Tetragonal LiAgAl2Se4 from first principles

The starting structure is a calculated one, made by putting other elements into a structure from the Materials Project or the Crystallography Open Database and relaxing it with the learned potential PET-OMat.

HSE06: hybrid DFT (our DFT code), gave the structure
r2SCAN: meta-GGA DFT (our DFT code), relaxed for itself
PET-MAD-S 1.6: machine-learned potential, relaxed for itself

Computing times, on virtual CPUs of a shared AMD EPYC server
Method | k-points | One run
HSE06 (our DFT code) | 6×6×6 | 55 s on 6 CPUs
r2SCAN (our DFT code) | 6×6×6 | 67 s on 1 CPU
mBJ (VASP) | 6×6×6 | not given
MGGAC (VASP) | 6×6×6 | not given
HSEsol (our DFT code) | 3×3×3 | 60 s on 1 CPU
PET-MAD-S 1.6 | n/a | under 1 s on 1 CPU
One run is the wall time to compute the 8-atom cell from scratch, at fixed geometry with those k-points, plus any analysis of its bands, orbitals and charges, which differs between methods. Semilocal runs correct the energies, forces and stresses of HSEsol (our DFT code) for a coarse k-mesh, and a single run's time leaves them out.

data_LiAgAl2Se4
_symmetry_space_group_name_H-M 'I-4'
_symmetry_Int_Tables_number 82
_cell_length_a 5.944
_cell_length_b 5.944
_cell_length_c 10.868
_cell_angle_alpha 90
_cell_angle_beta 90
_cell_angle_gamma 90
loop_
_atom_site_label
_atom_site_fract_x
_atom_site_fract_y
_atom_site_fract_z
Li1 0 0 0
Al1 0 0 0.5
Al2 0 0.5 0.25
Se1 0.2186 0.2573 0.3792
Ag1 0.5 0 0.25

Li has 4 Se at 2.57 Å; Al has 4 Se at 2.40 Å; Ag has 4 Se at 2.67 Å.

Band gap (eV): HSE06 gives 3.12, r2SCAN gives 2.61
Formation energy (eV/atom): HSE06 gives −1.006, r2SCAN gives −1.007, PET-MAD-S 1.6 gives −1.007
Volume per atom (Å³): HSE06 gives 24.00, r2SCAN gives 23.90, PET-MAD-S 1.6 gives 23.93
Bulk modulus (GPa): PET-MAD-S 1.6 gives 46
Harmonic-mean electron mass (m_e): r2SCAN gives 0.212
Harmonic-mean hole mass (m_e): r2SCAN gives 1.44

A sample of this composition has been made, with a cell that fits I-42d (Jomaa, 2023).

At 0 K, HSE06 finds no imaginary vibration at the zone centre.